Relaxed structures from a DFT study of interstitial P in ZrO2 (P21/c)

They can include metastable forms and reference structures, such as a clean host or a free molecule. Learned potentials proposed many of the starting structures, and made any amorphous part.

A periodic cell (O96PZr48, charge -3), relaxed in r2SCAN:
145
Lattice="-4.2916 10.4506 -5.2504 -4.2916 -10.4506 -5.2504 -6.8758 0 10.5295" pbc="T T T"
Zr -7.67 0.219 -9.012
O -8.752 -1.34 -7.764
O -6.93 -4.364 -7.058
O -6.913 0.878 -7.071
Zr -10.267 -0.153 -6.77
Zr -8.077 -2.817 -6.35
Zr -7.908 2.539 -6.428
O -6.356 -1.745 -6.089
O -6.445 3.765 -5.73
O -4.542 -9.198 -5.397
O -4.611 -4.009 -5.381
O -9.61 1.339 -5.403
O -4.537 1.333 -5.37
O -4.528 6.488 -5.347
O -9.141 -1.222 -5.134
O -7.277 1.747 -4.475
O -7.341 -3.451 -4.415
O -7.344 6.96 -4.442
Zr -5.634 -7.622 -4.153
Zr -5.574 -2.384 -4.15
Zr -5.615 8.039 -4.156
Zr -10.736 -2.365 -4.13
Zr -5.583 2.89 -4.092
Zr -8.487 0.279 -3.759
Zr -3.463 -5.074 -3.683
Zr -8.527 -4.983 -3.719
Zr -3.366 0.236 -3.733
Zr -8.53 5.441 -3.704
Zr -3.387 5.458 -3.749
O -6.835 -6.087 -3.452
O -11.933 -0.859 -3.44
O -6.778 -0.861 -3.448
O -6.837 4.318 -3.29
O -4.918 -9.089 -2.795
O -10.091 1.354 -2.75
O -10.096 -3.861 -2.715
O -5.035 -3.839 -2.695
O -4.937 1.353 -2.713
O -4.955 6.577 -2.732
O -4.614 -6.536 -2.489
O -9.604 -1.317 -2.494
O -4.459 -1.312 -2.511
O -9.613 3.893 -2.502
O -4.455 3.902 -2.486
O -2.668 -4.37 -1.816
O -7.807 -4.344 -1.788
O -12.95 0.803 -1.828
O -7.748 0.907 -1.828
O -2.626 0.877 -1.803
O -7.724 6.149 -1.808
Zr -6.086 -5.419 -1.486
Zr -11.188 -0.2 -1.514
Zr -6.049 -0.206 -1.525
Zr -6.042 5.013 -1.48
Zr -8.97 -2.807 -1.085
Zr -3.818 -2.829 -1.122
Zr -8.981 2.422 -1.077
Zr -3.815 2.387 -1.092
Zr -8.873 7.671 -1.106
O -12.282 3.287 -0.97
O -7.257 -6.948 -0.792
O -2.067 -1.757 -0.843
O -12.336 -1.738 -0.793
O -7.225 -1.727 -0.808
O -7.213 3.484 -0.768
O -2.092 3.478 -0.826
O -7.165 8.783 -0.788
O -10.289 6.561 -0.172
O -10.523 -3.952 -0.085
O -5.387 -3.935 -0.1
O -10.509 1.247 -0.098
O -5.381 1.267 -0.096
O -5.357 6.52 -0.098
O -10.045 -6.489 0.132
O -4.913 -6.459 0.129
O -10.032 -1.269 0.148
O -4.894 -1.266 0.12
O -9.925 3.906 0.112
O -4.897 3.966 0.136
O -13.322 1.602 0.701
O -8.203 -8.715 0.827
O -8.196 -3.471 0.819
O -8.178 1.712 0.84
O -3.065 1.741 0.82
O -13.349 -3.475 0.863
O -8.118 6.974 0.853
Zr -6.468 -7.6 1.112
Zr -11.614 -2.388 1.139
Zr -6.467 -2.394 1.119
Zr -6.48 2.838 1.131
Zr -11.723 2.875 1.112
Zr -9.38 -4.991 1.546
Zr -9.393 0.235 1.549
Zr -4.235 0.214 1.541
Zr -9.415 5.452 1.532
O -7.649 -6.064 1.811
O -12.814 -0.885 1.838
O -7.658 -0.88 1.842
O -2.493 -0.862 1.804
O -7.656 4.355 1.828
O -13.273 3.524 2.44
O -10.993 -3.882 2.538
O -5.787 -3.87 2.501
O -10.954 1.348 2.535
O -5.811 1.337 2.539
O -5.322 -1.321 2.749
O -10.816 6.69 2.659
O -10.476 -6.557 2.752
O -10.486 -1.344 2.768
O -10.447 3.877 2.785
O -5.323 3.881 2.753
O -10.479 9.146 2.77
O -8.653 -4.299 3.421
O -3.454 0.899 3.44
O -8.644 0.846 3.493
O -8.591 6.099 3.488
Zr -12.098 4.986 3.638
Zr -12.068 -5.46 3.743
Zr -12.059 -0.181 3.74
Zr -6.905 5.016 3.739
Zr -6.924 -5.418 3.798
Zr -6.917 -0.245 3.766
Zr -9.806 -8.092 4.124
Zr -9.877 -2.818 4.214
Zr -9.831 2.411 4.171
Zr -4.672 2.389 4.169
Zr -9.799 7.643 4.199
O -8.088 -1.815 4.442
O -8.063 3.465 4.44
O -6.249 1.267 5.15
O -10.987 -1.156 5.342
O -10.927 -6.552 5.385
O -5.779 -1.267 5.374
O -10.874 3.95 5.402
O -10.914 9.174 5.393
O -9.073 1.768 6.104
P -7.99 -5.063 6.173
O -9.529 -3.053 6.257
Zr -7.432 -2.488 6.366
Zr -7.33 2.845 6.363
Zr -5.117 0.185 6.777
O -8.484 -0.793 7.055
O -8.518 4.364 7.063
O -6.668 1.368 7.766
Zr -7.763 -0.226 8.981

A periodic cell (O96PZr48, charge -1), relaxed in r2SCAN:
145
Lattice="-4.2916 10.4506 -5.2504 -4.2916 -10.4506 -5.2504 -6.8758 0 10.5295" pbc="T T T"
Zr -7.677 0.227 -8.981
O -8.778 -1.338 -7.755
O -6.913 0.919 -7.08
O -6.937 -4.358 -7.048
Zr -10.348 -0.215 -6.764
Zr -8.109 -2.824 -6.347
Zr -8.101 2.425 -6.341
O -6.394 -1.721 -6.075
O -6.407 3.549 -5.995
O -4.541 -9.172 -5.357
O -4.575 -3.962 -5.364
O -9.681 1.279 -5.364
O -4.544 1.315 -5.378
O -4.545 6.493 -5.348
O -9.214 -1.265 -5.131
O -7.365 -3.461 -4.419
O -7.356 1.747 -4.43
O -7.362 6.975 -4.436
Zr -5.623 -2.365 -4.155
Zr -5.63 -7.613 -4.146
Zr -10.796 -2.412 -4.146
Zr -5.626 2.863 -4.147
Zr -5.628 8.051 -4.15
Zr -8.545 -4.995 -3.717
Zr -3.493 -4.979 -3.724
Zr -8.54 0.22 -3.73
Zr -3.409 0.258 -3.73
Zr -8.552 5.444 -3.705
Zr -3.394 5.454 -3.732
O -11.953 -0.875 -3.455
O -6.815 -6.077 -3.442
O -6.803 -0.864 -3.443
O -6.815 4.369 -3.417
O -4.956 -9.09 -2.737
O -10.122 -3.879 -2.723
O -5.016 -3.836 -2.708
O -10.109 1.339 -2.739
O -4.973 1.362 -2.733
O -4.969 6.581 -2.73
O -4.533 -6.541 -2.499
O -9.63 -1.35 -2.505
O -4.466 -1.319 -2.515
O -9.623 3.877 -2.526
O -4.479 3.896 -2.507
O -7.808 -4.359 -1.785
O -2.654 -4.387 -1.831
O -12.968 0.78 -1.812
O -7.774 0.847 -1.811
O -2.661 0.882 -1.784
O -7.792 6.096 -1.789
Zr -6.079 -5.435 -1.498
Zr -11.203 -0.236 -1.53
Zr -6.049 -0.218 -1.514
Zr -6.056 5.015 -1.511
Zr -8.973 -2.825 -1.08
Zr -3.809 -2.825 -1.109
Zr -8.939 2.4 -1.122
Zr -3.835 2.408 -1.088
Zr -8.986 7.603 -1.062
O -12.25 3.205 -1.012
O -2.068 -1.754 -0.852
O -7.245 -6.969 -0.806
O -12.347 -1.758 -0.799
O -7.226 -1.748 -0.805
O -7.187 3.448 -0.832
O -2.092 3.485 -0.816
O -7.246 8.703 -0.816
O -10.54 -3.958 -0.087
O -5.393 -3.953 -0.092
O -10.48 1.203 -0.117
O -5.387 1.261 -0.098
O -5.394 6.499 -0.104
O -10.06 -6.486 0.134
O -4.921 -6.485 0.122
O -10.039 -1.29 0.141
O -4.897 -1.276 0.122
O -9.894 3.877 0.078
O -4.908 3.968 0.13
O -13.305 1.605 0.727
O -8.226 -8.693 0.847
O -8.215 -3.471 0.842
O -8.187 1.714 0.826
O -3.074 1.756 0.838
O -8.234 6.945 0.837
O -13.372 -3.47 0.867
Zr -11.541 2.687 1.016
Zr -6.493 -7.608 1.124
Zr -11.625 -2.396 1.139
Zr -6.47 -2.41 1.124
Zr -6.494 2.841 1.123
P -12.279 5.108 1.053
Zr -9.356 0.188 1.543
Zr -4.252 0.22 1.537
Zr -9.405 -4.993 1.55
Zr -9.478 5.423 1.576
O -7.664 -6.059 1.806
O -12.828 -0.888 1.846
O -7.638 -0.882 1.833
O -2.508 -0.856 1.8
O -7.685 4.35 1.823
O -13.079 3.868 1.975
O -10.991 -3.876 2.542
O -10.935 1.315 2.52
O -5.821 1.346 2.532
O -5.832 -3.89 2.552
O -10.863 6.767 2.651
O -10.482 -6.554 2.76
O -5.324 -1.351 2.763
O -10.486 -1.342 2.767
O -10.475 3.849 2.788
O -5.339 3.882 2.753
O -8.67 -4.341 3.481
O -8.633 0.855 3.479
O -3.501 0.87 3.463
O -8.648 6.08 3.494
Zr -12.069 -5.445 3.749
Zr -12.075 -0.196 3.739
Zr -12.063 5.028 3.721
Zr -6.927 5.014 3.738
Zr -6.963 -5.492 3.778
Zr -6.898 -0.22 3.756
Zr -9.813 -8.089 4.139
Zr -9.84 -2.791 4.202
Zr -9.822 2.394 4.176
Zr -4.687 2.402 4.168
Zr -9.814 7.664 4.208
O -8.082 -1.754 4.446
O -8.082 3.471 4.451
O -6.293 -3.93 5.185
O -6.258 1.273 5.161
O -10.92 -6.502 5.378
O -5.789 -1.268 5.399
O -10.985 -1.181 5.359
O -10.916 3.971 5.39
O -10.932 9.191 5.405
O -9.099 1.786 6.114
O -9.351 -3.08 6.221
Zr -7.409 -2.322 6.43
Zr -7.342 2.851 6.375
Zr -5.118 0.214 6.792
O -8.483 -0.716 7.06
O -8.525 4.371 7.079
O -6.684 1.384 7.795
O -6.215 -1.261 8.036
Zr -7.784 -0.18 9.018

A periodic cell (O96PZr48, charge +1), relaxed in r2SCAN:
145
Lattice="-4.2916 10.4506 -5.2504 -4.2916 -10.4506 -5.2504 -6.8758 0 10.5295" pbc="T T T"
Zr -7.968 0.135 -8.91
O -8.834 -1.365 -7.721
O -6.979 0.845 -7.096
O -6.938 -4.37 -7.046
Zr -10.411 -0.219 -6.716
Zr -8.112 -2.838 -6.334
Zr -8.112 2.395 -6.348
O -6.362 -1.739 -6.132
O -6.371 3.475 -6.071
O -4.523 -3.955 -5.38
O -9.683 1.262 -5.35
O -4.535 1.264 -5.376
O -4.542 -9.158 -5.335
O -4.537 6.454 -5.346
O -9.207 -1.271 -5.125
O -4.214 9.089 -5.102
O -7.353 -3.465 -4.432
O -7.345 1.743 -4.443
O -7.406 6.935 -4.447
Zr -5.611 -2.395 -4.164
Zr -5.65 -7.594 -4.147
Zr -10.773 -2.385 -4.113
Zr -5.623 2.84 -4.144
Zr -5.709 7.995 -4.134
Zr -8.546 -4.995 -3.718
Zr -3.369 -5.006 -3.728
Zr -8.514 0.212 -3.739
Zr -3.381 0.215 -3.721
Zr -8.563 5.418 -3.712
Zr -3.391 5.44 -3.728
O -6.805 -6.069 -3.452
O -6.778 -0.862 -3.469
O -11.942 -0.84 -3.422
O -6.812 4.352 -3.433
O -4.958 -3.882 -2.755
O -5.073 -9.067 -2.7
O -10.123 -3.88 -2.712
O -10.075 1.342 -2.745
O -4.95 1.349 -2.744
O -4.964 6.563 -2.724
O -4.469 -6.567 -2.519
O -9.579 -1.356 -2.515
O -4.475 -1.347 -2.524
O -9.635 3.878 -2.501
O -4.473 3.889 -2.514
O -12.866 1.032 -1.864
O -7.784 -4.357 -1.802
O -2.634 -4.369 -1.812
O -7.758 0.868 -1.812
O -2.635 0.87 -1.798
O -7.791 6.099 -1.792
Zr -6.054 -5.449 -1.523
Zr -11.123 -0.175 -1.536
Zr -6.037 -0.219 -1.525
Zr -6.045 5.021 -1.515
Zr -8.944 -2.825 -1.102
Zr -3.845 -2.845 -1.119
Zr -8.904 2.411 -1.114
Zr -3.82 2.4 -1.102
Zr -8.983 7.614 -1.083
O -12.308 -1.915 -0.891
O -7.236 -6.971 -0.817
O -2.143 -1.758 -0.835
O -7.217 -1.748 -0.823
O -7.197 3.495 -0.8
O -2.07 3.48 -0.832
O -7.257 8.699 -0.787
O -10.528 -3.968 -0.085
O -5.42 -3.973 -0.111
O -5.385 1.269 -0.114
O -10.417 1.358 -0.119
O -10.552 6.51 -0.088
O -5.398 6.502 -0.093
O -10.062 -6.495 0.131
O -4.909 -6.508 0.118
O -10.02 -1.262 0.118
O -4.909 -1.273 0.119
O -10.012 4.009 0.124
O -4.882 3.969 0.118
P -12.877 0.122 0.239
O -8.209 -8.716 0.803
O -8.214 -3.482 0.83
O -8.167 1.75 0.844
O -3.079 1.757 0.829
O -13.388 -3.42 0.898
O -13.203 1.66 0.858
O -8.223 6.992 0.859
Zr -6.481 -7.635 1.106
Zr -11.559 -2.494 1.075
Zr -6.476 -2.399 1.111
Zr -6.458 2.84 1.119
Zr -11.504 2.918 1.131
Zr -9.366 -5.019 1.537
Zr -9.368 0.23 1.525
Zr -4.256 0.219 1.525
Zr -9.373 5.478 1.56
O -12.803 -0.76 1.722
O -7.664 -6.114 1.833
O -7.662 -0.877 1.823
O -2.519 -0.86 1.814
O -12.81 4.327 1.839
O -7.647 4.375 1.821
O -10.96 -3.902 2.523
O -5.831 -3.888 2.526
O -5.827 1.347 2.527
O -10.965 1.356 2.517
O -10.975 6.587 2.548
O -10.55 -1.352 2.734
O -5.328 3.887 2.749
O -10.494 -6.562 2.752
O -5.341 -1.352 2.754
O -10.463 3.896 2.762
O -10.472 9.134 2.807
O -8.644 -4.347 3.457
O -8.657 0.85 3.466
O -3.533 0.852 3.464
O -8.683 6.04 3.511
Zr -12.083 -5.428 3.748
Zr -6.914 -5.434 3.748
Zr -6.909 -0.219 3.746
Zr -6.915 4.998 3.738
Zr -12.063 -0.179 3.771
Zr -12.07 5.001 3.761
Zr -9.874 -7.981 4.136
Zr -9.825 -2.821 4.165
Zr -9.818 2.39 4.174
Zr -4.686 2.4 4.16
Zr -9.842 7.614 4.187
O -8.079 3.453 4.439
O -8.112 -6.929 4.5
O -8.101 -1.736 4.457
O -6.259 1.269 5.164
O -10.908 -6.497 5.389
O -10.92 -1.259 5.378
O -5.773 -1.261 5.396
O -10.914 3.938 5.388
O -9.076 -3.477 6.092
O -9.085 1.744 6.095
Zr -7.343 -2.387 6.383
Zr -7.351 2.827 6.365
Zr -5.107 0.233 6.793
O -8.516 -0.863 7.096
O -8.515 4.378 7.061
O -6.684 1.356 7.804
Zr -7.799 -0.236 9.028

A periodic cell (O96PZr48, charge +3), relaxed in r2SCAN:
145
Lattice="-4.2916 10.4506 -5.2504 -4.2916 -10.4506 -5.2504 -6.8758 0 10.5295" pbc="T T T"
Zr -7.683 0.222 -8.957
O -8.771 -1.336 -7.768
O -6.933 -4.371 -7.04
O -6.939 0.866 -7.036
Zr -10.344 -0.204 -6.767
Zr -8.114 -2.826 -6.362
Zr -8.147 2.371 -6.321
O -6.368 -1.745 -6.082
O -6.41 3.482 -6.088
O -4.51 6.502 -5.457
O -4.531 -9.193 -5.35
O -4.541 1.271 -5.374
O -4.526 -3.934 -5.318
O -9.707 1.271 -5.336
O -9.178 -1.258 -5.136
O -7.339 6.951 -4.452
O -7.381 -3.46 -4.418
O -7.374 1.752 -4.425
Zr -5.676 -7.661 -4.153
Zr -5.677 -2.342 -4.155
Zr -5.632 8.065 -4.152
Zr -10.74 -2.38 -4.143
Zr -5.633 2.811 -4.124
Zr -8.551 -5.002 -3.724
Zr -8.551 0.223 -3.716
Zr -3.404 0.223 -3.732
Zr -8.536 5.429 -3.732
Zr -3.376 5.432 -3.717
Zr -3.764 -5.037 -3.623
O -6.788 4.351 -3.454
O -6.791 -6.065 -3.444
O -11.947 -0.874 -3.412
O -6.805 -0.83 -3.446
O -4.944 6.569 -2.771
O -4.968 -9.097 -2.722
O -10.15 -3.88 -2.724
O -5.101 -3.835 -2.69
O -10.121 1.344 -2.709
O -4.962 1.341 -2.735
O -4.539 -6.565 -2.478
O -9.617 -1.341 -2.503
O -4.479 -1.343 -2.517
O -9.611 3.881 -2.505
O -4.468 3.876 -2.51
O -2.702 -4.367 -1.867
O -7.85 -4.382 -1.774
O -7.784 0.869 -1.795
O -2.63 0.858 -1.809
O -7.757 6.101 -1.828
O -12.967 0.807 -1.736
Zr -11.175 -0.208 -1.519
Zr -6.06 -0.228 -1.509
Zr -6.031 5.011 -1.531
Zr -6.148 -5.444 -1.449
Zr -8.898 7.643 -1.168
Zr -8.987 -2.825 -1.083
Zr -3.829 -2.813 -1.079
Zr -8.926 2.414 -1.109
Zr -3.825 2.387 -1.108
O -12.324 3.347 -0.869
O -7.266 -6.975 -0.776
O -7.238 -1.761 -0.818
O -12.338 -1.745 -0.766
O -2.085 -1.74 -0.817
O -7.208 3.493 -0.813
O -2.088 3.454 -0.827
O -7.206 8.733 -0.801
O -5.397 -3.965 -0.097
O -10.584 -3.949 -0.089
O -10.52 1.271 -0.09
O -5.395 1.258 -0.106
O -5.387 6.497 -0.121
O -10.09 -6.477 0.129
O -4.931 -6.504 0.129
O -10.043 -1.256 0.131
O -4.914 -1.281 0.12
O -9.989 3.951 0.122
O -4.892 3.954 0.124
O -8.243 -3.481 0.838
O -3.088 1.736 0.822
O -8.2 1.752 0.825
O -8.164 6.966 0.792
O -8.226 -8.682 0.86
O -13.357 -3.465 0.885
O -13.382 1.794 0.896
Zr -6.481 -7.607 1.148
Zr -6.489 -2.419 1.108
Zr -11.567 2.683 1.057
Zr -6.446 2.809 1.098
Zr -11.598 -2.378 1.153
Zr -9.404 -5.015 1.546
Zr -9.35 0.214 1.533
Zr -4.252 0.198 1.532
Zr -9.251 5.427 1.457
O -12.95 4.43 1.731
O -7.669 -6.075 1.832
O -12.809 -0.851 1.823
O -7.659 -0.881 1.834
O -2.519 -0.878 1.813
O -7.642 4.339 1.832
O -11.321 6.271 2.094
O -5.803 -3.891 2.494
O -10.958 1.293 2.517
O -5.824 1.339 2.518
O -10.984 -3.88 2.56
O -5.341 -1.339 2.733
O -10.653 3.843 2.744
O -10.495 8.975 2.745
O -10.497 -6.583 2.777
O -10.479 -1.355 2.754
O -5.361 3.884 2.764
O -8.633 0.902 3.448
O -8.821 6.097 3.393
O -8.651 -4.32 3.468
O -3.506 0.875 3.456
Zr -6.911 -5.43 3.747
Zr -12.081 -0.207 3.749
Zr -6.901 -0.168 3.71
Zr -12.089 -5.463 3.756
Zr -6.926 5.014 3.761
Zr -12.113 4.973 3.864
Zr -9.882 -2.807 4.117
Zr -9.829 -8.061 4.178
Zr -9.845 2.397 4.164
Zr -4.694 2.398 4.16
Zr -9.741 7.695 4.287
O -8.136 -1.692 4.486
O -8.148 3.533 4.461
O -6.159 -3.794 5.069
O -6.266 1.312 5.149
O -10.966 -6.489 5.411
O -10.904 -1.282 5.385
O -5.731 -1.165 5.352
O -10.953 3.955 5.407
O -10.916 9.19 5.391
P -7.913 -4.889 6.143
O -8.982 -3.709 6.052
O -9.088 1.738 6.085
Zr -7.238 -2.175 6.286
Zr -7.354 2.82 6.373
Zr -5.051 0.269 6.81
O -8.542 -0.891 7.083
O -8.53 4.354 7.096
O -6.677 1.313 7.788
Zr -7.785 -0.219 9.012

A periodic cell (O96PZr48, charge +5), relaxed in r2SCAN:
145
Lattice="-4.2916 10.4506 -5.2504 -4.2916 -10.4506 -5.2504 -6.8758 0 10.5295" pbc="T T T"
Zr -7.682 0.209 -8.95
O -8.747 -1.34 -7.745
O -6.933 -4.359 -7.033
O -6.944 0.882 -6.932
Zr -10.321 -0.219 -6.752
Zr -8.128 2.484 -6.426
Zr -8.052 -2.782 -6.318
O -6.338 -1.755 -6.061
O -6.324 3.413 -5.978
O -4.547 -3.94 -5.351
O -4.476 1.27 -5.368
O -4.541 -9.183 -5.344
O -9.492 1.296 -5.273
O -4.534 6.487 -5.344
O -9.221 -1.266 -5.105
O -7.373 -3.425 -4.365
O -7.362 7.023 -4.421
Zr -5.245 2.784 -4.269
Zr -5.638 -7.629 -4.17
Zr -5.579 8.087 -4.162
Zr -10.804 -2.417 -4.132
Zr -5.619 -2.38 -4.134
Zr -8.654 5.672 -3.854
O -7.416 2.075 -3.809
Zr -8.532 -5.008 -3.702
Zr -3.403 -4.996 -3.733
Zr -3.322 0.185 -3.708
Zr -3.312 5.473 -3.717
Zr -8.628 0.089 -3.596
O -6.805 -6.078 -3.453
O -6.786 -0.727 -3.494
O -6.844 4.379 -3.531
O -11.973 -0.888 -3.428
P -7.638 3.248 -2.858
O -4.964 -9.093 -2.709
O -10.115 -3.898 -2.718
O -4.961 -3.876 -2.736
O -4.922 1.361 -2.739
O -9.13 3.625 -2.687
O -4.969 6.58 -2.711
O -10.215 1.329 -2.64
O -4.493 3.919 -2.571
O -4.481 -6.576 -2.544
O -9.656 -1.375 -2.5
O -4.498 -1.332 -2.52
O -7.824 -4.412 -1.766
O -2.659 -4.384 -1.765
O -2.633 0.85 -1.779
O -7.785 5.995 -1.805
O -12.99 0.82 -1.743
O -7.944 0.699 -1.635
Zr -6.068 -5.425 -1.548
Zr -11.3 -0.291 -1.495
Zr -6.069 -0.204 -1.495
Zr -5.924 5.204 -1.498
O -7.126 3.19 -1.417
Zr -8.98 -2.857 -1.055
Zr -3.799 -2.779 -1.142
Zr -3.813 2.385 -1.101
Zr -8.949 7.605 -1.069
Zr -9.2 2.158 -0.868
O -7.192 -7.03 -0.828
O -12.384 -1.826 -0.8
O -7.222 -1.788 -0.838
O -2.057 -1.747 -0.825
O -12.379 3.441 -0.76
O -2.107 3.488 -0.831
O -7.209 8.66 -0.834
O -10.54 -4.007 -0.069
O -5.425 -3.878 -0.144
O -5.43 1.28 -0.098
O -10.536 6.459 -0.07
O -5.352 6.525 -0.081
O -10.667 1.146 0.025
O -10.031 3.89 0.049
O -9.997 -6.52 0.146
O -4.874 -6.408 0.074
O -10.061 -1.322 0.144
O -4.907 -1.246 0.109
O -5.059 3.973 0.08
O -8.204 -8.737 0.841
O -3.111 1.771 0.83
O -8.212 6.942 0.825
O -13.374 -3.459 0.853
O -8.211 -3.51 0.867
O -8.232 1.749 0.867
O -13.421 1.772 0.921
Zr -6.514 -7.695 1.032
Zr -11.631 -2.422 1.14
Zr -6.519 -2.359 1.1
Zr -6.416 2.745 1.2
Zr -11.697 2.816 1.188
Zr -9.387 -5.042 1.545
Zr -4.211 0.185 1.542
Zr -9.375 5.395 1.536
Zr -9.428 0.123 1.618
O -7.621 4.327 1.702
O -7.654 -0.858 1.82
O -12.806 -0.847 1.846
O -2.466 -0.849 1.814
O -7.453 -6.101 1.895
O -12.84 4.355 1.866
O -10.939 -3.895 2.54
O -5.832 -3.909 2.536
O -10.975 6.536 2.549
O -10.958 1.336 2.578
O -5.801 1.317 2.555
O -5.325 -1.376 2.748
O -5.321 3.842 2.743
O -10.483 3.866 2.72
O -10.457 -6.584 2.761
O -10.49 -1.358 2.771
O -10.484 9.08 2.764
O -8.643 6.037 3.449
O -8.696 -4.418 3.532
O -8.629 0.805 3.49
O -3.472 0.839 3.485
Zr -12.064 5.032 3.736
Zr -6.884 5.01 3.73
Zr -12.049 -5.443 3.759
Zr -7.027 -5.398 3.818
Zr -6.885 -0.27 3.775
Zr -12.073 -0.208 3.753
Zr -9.724 2.389 4.111
Zr -9.846 -8.062 4.192
Zr -9.852 -2.812 4.209
Zr -4.678 2.363 4.171
Zr -9.837 7.586 4.162
O -8.074 -1.797 4.445
O -7.997 3.422 4.392
O -6.241 1.23 5.176
O -10.791 3.993 5.33
O -10.939 -6.484 5.378
O -10.909 -1.258 5.392
O -5.75 -1.311 5.386
O -10.901 9.188 5.397
O -9.087 -3.481 6.124
O -9.104 1.796 6.109
Zr -7.334 -2.427 6.387
Zr -7.321 2.817 6.382
Zr -5.139 0.183 6.809
O -8.49 -0.865 7.076
O -8.481 4.38 7.066
O -6.694 1.34 7.796
Zr -7.749 -0.211 9.015

A periodic cell (O96PZr48, charge -2, atomic moments summing to 0.7 μB), relaxed in r2SCAN:
145
Lattice="-4.2916 10.4506 -5.2504 -4.2916 -10.4506 -5.2504 -6.8758 0 10.5295" pbc="T T T"
Zr -7.677 0.228 -8.994
O -8.774 -1.341 -7.759
O -6.945 -4.363 -7.052
O -6.918 0.91 -7.076
Zr -10.323 -0.196 -6.767
Zr -8.066 2.445 -6.355
Zr -8.102 -2.823 -6.349
O -6.389 -1.728 -6.077
O -6.422 3.586 -5.919
O -4.552 -9.185 -5.367
O -4.61 -3.985 -5.368
O -9.667 1.298 -5.369
O -4.545 1.318 -5.372
O -4.545 6.492 -5.354
O -9.186 -1.248 -5.129
O -7.365 -3.459 -4.414
O -7.344 1.744 -4.431
O -7.369 6.979 -4.428
Zr -5.626 8.044 -4.156
Zr -5.641 -7.62 -4.146
Zr -10.771 -2.391 -4.134
Zr -5.611 -2.375 -4.148
Zr -5.616 2.868 -4.133
Zr -8.545 -4.992 -3.717
Zr -3.507 -5.033 -3.697
Zr -8.532 0.237 -3.726
Zr -3.394 0.244 -3.73
Zr -8.55 5.445 -3.704
Zr -3.402 5.452 -3.745
O -6.829 -6.081 -3.442
O -11.947 -0.864 -3.447
O -6.805 -0.865 -3.44
O -6.821 4.359 -3.386
O -4.951 -9.093 -2.752
O -10.113 -3.87 -2.717
O -5.048 -3.831 -2.688
O -10.116 1.349 -2.73
O -4.968 1.356 -2.725
O -4.969 6.577 -2.733
O -4.578 -6.549 -2.481
O -9.627 -1.334 -2.493
O -4.471 -1.314 -2.511
O -9.627 3.886 -2.508
O -4.476 3.894 -2.502
O -7.818 -4.357 -1.78
O -2.688 -4.388 -1.8
O -12.972 0.787 -1.814
O -7.777 0.863 -1.804
O -2.652 0.878 -1.79
O -7.771 6.11 -1.796
Zr -6.091 -5.429 -1.486
Zr -11.209 -0.219 -1.51
Zr -6.056 -0.214 -1.517
Zr -6.055 5.012 -1.502
Zr -8.979 -2.817 -1.077
Zr -3.826 -2.827 -1.111
Zr -8.966 2.407 -1.097
Zr -3.837 2.395 -1.092
Zr -8.936 7.634 -1.085
O -12.269 3.253 -0.991
O -7.255 -6.966 -0.794
O -12.349 -1.752 -0.792
O -2.076 -1.756 -0.846
O -7.231 -1.743 -0.805
O -7.203 3.46 -0.811
O -2.108 3.481 -0.818
O -7.208 8.733 -0.804
O -10.539 -3.956 -0.081
O -5.401 -3.949 -0.088
O -10.502 1.227 -0.102
O -5.394 1.262 -0.094
O -10.415 6.535 -0.124
O -5.385 6.504 -0.103
O -10.056 -6.489 0.138
O -4.926 -6.48 0.133
O -10.043 -1.279 0.149
O -4.906 -1.271 0.124
O -9.92 3.892 0.098
O -4.909 3.965 0.132
O -13.313 1.599 0.712
O -8.217 -3.469 0.839
O -8.191 1.719 0.837
O -3.08 1.749 0.833
O -8.175 6.96 0.846
O -8.229 -8.699 0.85
O -13.367 -3.477 0.868
Zr -6.497 -7.602 1.132
Zr -11.627 -2.39 1.142
Zr -6.479 -2.401 1.125
Zr -11.616 2.789 1.065
Zr -6.489 2.836 1.126
Zr -4.252 0.216 1.541
Zr -9.405 -4.992 1.554
Zr -9.382 0.212 1.551
Zr -9.435 5.438 1.556
O -7.661 -6.052 1.811
O -12.831 -0.888 1.846
O -7.654 -0.877 1.837
O -2.507 -0.859 1.803
O -7.665 4.356 1.823
O -13.162 3.742 2.143
O -11 -3.878 2.544
O -5.818 -3.877 2.531
O -10.951 1.338 2.531
O -5.822 1.34 2.537
O -10.83 6.722 2.65
O -10.486 -6.554 2.761
O -10.494 -1.339 2.771
O -5.327 -1.337 2.756
O -10.451 3.866 2.781
O -5.333 3.879 2.756
O -8.668 -4.322 3.462
O -8.645 0.848 3.489
O -3.49 0.878 3.46
O -8.616 6.091 3.493
Zr -12.077 -0.188 3.741
Zr -12.096 5.01 3.659
Zr -6.916 5.013 3.743
Zr -12.079 -5.454 3.75
Zr -6.95 -5.452 3.793
Zr -6.915 -0.236 3.764
Zr -9.815 -8.09 4.142
Zr -9.871 -2.804 4.213
Zr -9.831 2.404 4.176
Zr -4.686 2.394 4.173
Zr -9.812 7.65 4.207
O -8.09 -1.792 4.444
O -8.075 3.467 4.447
O -6.26 1.267 5.158
O -10.944 -6.529 5.38
O -5.789 -1.274 5.389
O -10.997 -1.172 5.354
O -10.904 3.959 5.389
O -10.929 9.186 5.4
O -9.092 1.777 6.112
O -9.449 -3.066 6.238
P -8.026 -5.166 6.253
Zr -7.427 -2.413 6.4
Zr -7.343 2.846 6.374
Zr -5.128 0.194 6.787
O -8.49 -0.758 7.06
O -8.531 4.365 7.074
O -6.684 1.374 7.787
O -6.212 -1.292 8.028
Zr -7.78 -0.206 9.001
